Relaxed structures: Na2Au

Films of Na2Au were cut with (100) or (101) faces. Each has the bulk's composition, and bare surfaces. The in-plane lattice was held at the bulk's, and all atoms relaxed.

Na2Au (I4/mcm), relaxed in PBE (VASP):
{"group": "I4/mcm", "cell": {"a": 7.374, "c": 5.67}, "sites": [["Au", "4a", 0, 0, 0.25], ["Na", "8h", 0.1721, 0.3279, 0]]}

The (100) surface of Na2Au (I4/mcm), 11.1 Å film, relaxed in PBE (VASP):
18
Lattice="7.3736 0 0 0 5.6696 0 0 0 22.9126" pbc="T T F"
Na 5.79 0 6.361
Na 1.583 2.835 6.361
Au 3.687 1.417 7.905
Au 3.687 4.252 7.905
Na 1.173 0 8.881
Na 6.201 2.835 8.881
Na 4.979 0 10.225
Na 2.394 2.835 10.225
Au 0 1.417 11.456
Au 0 4.252 11.456
Na 2.394 0 12.688
Na 4.979 2.835 12.688
Na 6.201 0 14.032
Na 1.173 2.835 14.032
Au 3.687 1.417 15.007
Au 3.687 4.252 15.007
Na 1.583 0 16.552
Na 5.79 2.835 16.552

The (100) surface of Na2Au (I4/mcm), 11.1 Å film, relaxed in LDA (SIESTA):
18
Lattice="7.112 0 0 0 5.5036 0 0 0 22.9126" pbc="T T F"
Na 5.583 0 6.567
Na 1.529 2.752 6.567
Au 3.556 1.376 8.068
Au 3.556 4.128 8.068
Na 1.127 0 8.995
Na 5.985 2.752 8.995
Na 4.794 0 10.289
Na 2.318 2.752 10.289
Au 0 1.376 11.456
Au 0 4.128 11.456
Na 2.318 0 12.624
Na 4.794 2.752 12.624
Na 5.985 0 13.918
Na 1.127 2.752 13.918
Au 3.556 1.376 14.845
Au 3.556 4.128 14.845
Na 1.529 0 16.345
Na 5.583 2.752 16.345

The (101) surface of Na2Au (I4/mcm), 11.2 Å film, relaxed in PBE (VASP):
15
Lattice="5.9347 -0.0001 0 -1.354 5.7782 0 0 0 22.6897" pbc="T T F"
Na 3.412 3.801 6.377
Na 0.637 1.286 6.856
Au 0.435 4.273 6.985
Na 3.347 0.439 8.685
Au 1.953 3.109 9.08
Na 4.874 3.795 9.436
Na 0.391 1.257 10.979
Au 3.345 1.971 11.345
Na 1.97 4.71 11.711
Na 4.772 3.876 13.254
Au 4.77 0.876 13.61
Na 1.853 1.624 14.005
Au -1.039 5.441 15.704
Na 1.941 4.956 15.834
Na 5.111 2.454 16.312

The (101) surface of Na2Au (I4/mcm), 11.2 Å film, relaxed in LDA (SIESTA):
15
Lattice="5.7326 -0.0067 0 -1.3144 5.5799 0 0 0 22.6897" pbc="T T F"
Na 3.292 3.64 6.554
Na 0.601 1.231 7.035
Au 0.397 4.124 7.18
Na 3.265 0.419 8.776
Au 1.902 2.996 9.175
Na 4.715 3.688 9.545
Na 0.376 1.198 10.969
Au 3.228 1.898 11.345
Na 1.883 4.542 11.72
Na 4.632 3.754 13.144
Au 4.599 0.858 13.514
Na 1.779 1.596 13.914
Au -1.006 5.237 15.51
Na 1.863 4.768 15.655
Na 4.909 2.358 16.135
